Computed properties of Fe2Co5Ni3 (P3m1)

This crystal was modelled from Fe2Co5Pd3 (P3m1; itself made from Co by substitution) by replacing Pd by Ni.

The geometry is from PBEsol (VASP, 500 eV cutoff) under symmetry constraints. Values from the machine-learned potential SevenNet-0 follow a separate relaxation.

Computing times, on virtual CPUs of a shared server
Method | k-points | One run
PBEsol (VASP) | 15×15×2 | 4.2 min on 8 CPUs
SevenNet-0 | n/a | under 1 s on 1 CPU
One run is the wall time to compute the 10-atom cell from scratch, at fixed geometry with those k-points, plus any analysis of its bands, orbitals and charges, which differs between methods.

The density of states is a broadened average over interpolated bands, and can be 20% or more from the value at the Fermi level itself. The spins were started parallel, and another order may lie lower.

data_Fe2Co5Ni3
_symmetry_space_group_name_H-M 'P3m1'
_symmetry_Int_Tables_number 156
_cell_length_a 2.451
_cell_length_b 2.451
_cell_length_c 20.187
_cell_angle_alpha 90
_cell_angle_beta 90
_cell_angle_gamma 120
loop_
_atom_site_label
_atom_site_fract_x
_atom_site_fract_y
_atom_site_fract_z
Fe1 0.3333 0.6667 0.149
Fe2 0 0 0.4513
Co1 0 0 0.0474
Co2 0 0 0.2511
Co3 0.3333 0.6667 0.3488
Co4 0.3333 0.6667 0.5539
Co5 0 0 0.651
Ni1 0.3333 0.6667 0.7491
Ni2 0 0 0.8492
Ni3 0.3333 0.6667 0.9493

Formation energy (eV/atom): PBEsol gives 0.040, SevenNet-0 gives 0.061
Spin moment per atom (μB): PBEsol gives 1.43
Volume per atom (Å³): PBEsol gives 10.51, SevenNet-0 gives 10.50
Bulk modulus (GPa): SevenNet-0 gives 173
Density of states at E_F (states/eV per atom): PBEsol gives 1.19

It has no band gap in PBEsol, and the states at the Fermi level are mainly Co d, Ni d and Fe d.

At 0 K, SevenNet-0 finds no imaginary vibration at the zone centre. In PBEsol it is unstable against its elements.